Relaxed structures: Ga5BAs6

One point defect at a time was put into Ga5BAs6: Ga vacancy (site 2 of 3); As vacancy (site 1 of 4). The perfect cell has 24 atoms. Its lattice was held, and the atoms relaxed.

Ga5BAs6 (Pmm2), relaxed in PBEsol (GPAW):
{"group": "Pmm2", "cell": {"a": 3.904, "b": 11.786, "c": 5.544}, "sites": [["As", "1b", 0, 0.5, 0.3123], ["As", "1c", 0.5, 0, 0.7345], ["As", "2g", 0, 0.1725, 0.235], ["As", "2h", 0.5, 0.3556, 0.736], ["B", "1d", 0.5, 0.5, 0.5166], ["Ga", "1a", 0, 0, 0.9936], ["Ga", "2g", 0, 0.3489, 0.0044], ["Ga", "2h", 0.5, 0.177, 0.4961]]}

A neutral Ga vacancy (site 2 of 3) in Ga5BAs6 (Pmm2), 24-atom cell, relaxed in PBEsol (GPAW):
23
Lattice="-3.9039 0 -5.5436 3.9039 0 -5.5436 0 -11.7862 0" pbc="T T T"
Ga -0.013 -7.8 -11.062
Ga 0.008 -4.117 -11.069
As 0.012 -2.007 -9.811
As 0.261 -9.761 -9.577
As -0.007 -5.93 -9.379
Ga 1.952 -1.991 -8.272
B 1.952 -5.953 -8.236
B -1.952 -5.915 -8.237
As 1.952 -11.569 -7.142
As 1.952 -7.712 -7.083
As -1.952 -11.766 -7.012
As -1.952 -7.621 -7.01
As -1.952 -4.195 -7.035
As 1.952 -4.234 -7.015
Ga 0.034 -11.674 -5.581
Ga 3.87 -11.674 -5.581
Ga 0.013 -7.8 -5.518
Ga -0.008 -4.117 -5.525
As -0.012 -2.007 -4.267
As -0.261 -9.761 -4.034
As 0.007 -5.93 -3.835
Ga 1.952 -9.707 -2.883
Ga 1.952 -2.062 -2.807

A neutral As vacancy (site 1 of 4) in Ga5BAs6 (Pmm2), 24-atom cell, relaxed in PBEsol (GPAW):
23
Lattice="-3.9039 0 -5.5436 3.9039 0 -5.5436 0 -11.7862 0" pbc="T T T"
Ga 0.044 -0.024 -11.024
As 0.017 -9.714 -9.764
As 0.165 -2.057 -9.623
As -0.004 -5.778 -9.47
Ga 1.952 -9.767 -8.273
B -1.952 -5.872 -8.26
Ga 1.952 -2.498 -7.789
As -1.952 -7.582 -7.068
As 1.952 -7.512 -7.061
As -1.952 -4.16 -7.049
As -1.952 -0.016 -6.993
As 1.952 -0.089 -6.891
Ga 0.154 -3.888 -5.697
Ga 3.75 -3.888 -5.697
Ga -3.877 -7.65 -5.564
Ga -0.027 -7.65 -5.564
Ga -0.044 -0.024 -5.48
As -0.017 -9.714 -4.22
As -0.165 -2.057 -4.079
As 0.004 -5.778 -3.927
B -1.952 -6.161 -3.062
Ga 1.952 -2.069 -2.873
Ga 1.952 -9.728 -2.788
